Relaxed structures: HC2N3

One point defect at a time was put into HC2N3: C vacancy; N vacancy (next to 1 H); Li interstitial. The perfect cell has 72 atoms. Its lattice was held, and the atoms relaxed.

HC2N3 (Cmc21), relaxed in PBEsol (our DFT code):
{"group": "Cmc2_1", "cell": {"a": 7.62, "b": 4.474, "c": 4.026}, "sites": [["C", "8b", 0.1707, 0.1605, 0.9996], ["H", "4a", 0, 0.3965, 0.3016], ["N", "4a", 0, 0.284, 0.0744], ["N", "8b", 0.198, 0.1352, 0.6413]]}

HC2N3 (Cmc21), relaxed in vdW-DF2 (VASP):
{"group": "Cmc2_1", "cell": {"a": 7.749, "b": 4.573, "c": 4.103}, "sites": [["C", "8b", 0.1713, 0.1585, 0.4997], ["H", "4a", 0, 0.3787, 0.2036], ["N", "4a", 0, 0.2794, 0.4261], ["N", "8b", 0.1988, 0.1352, 0.8566]]}
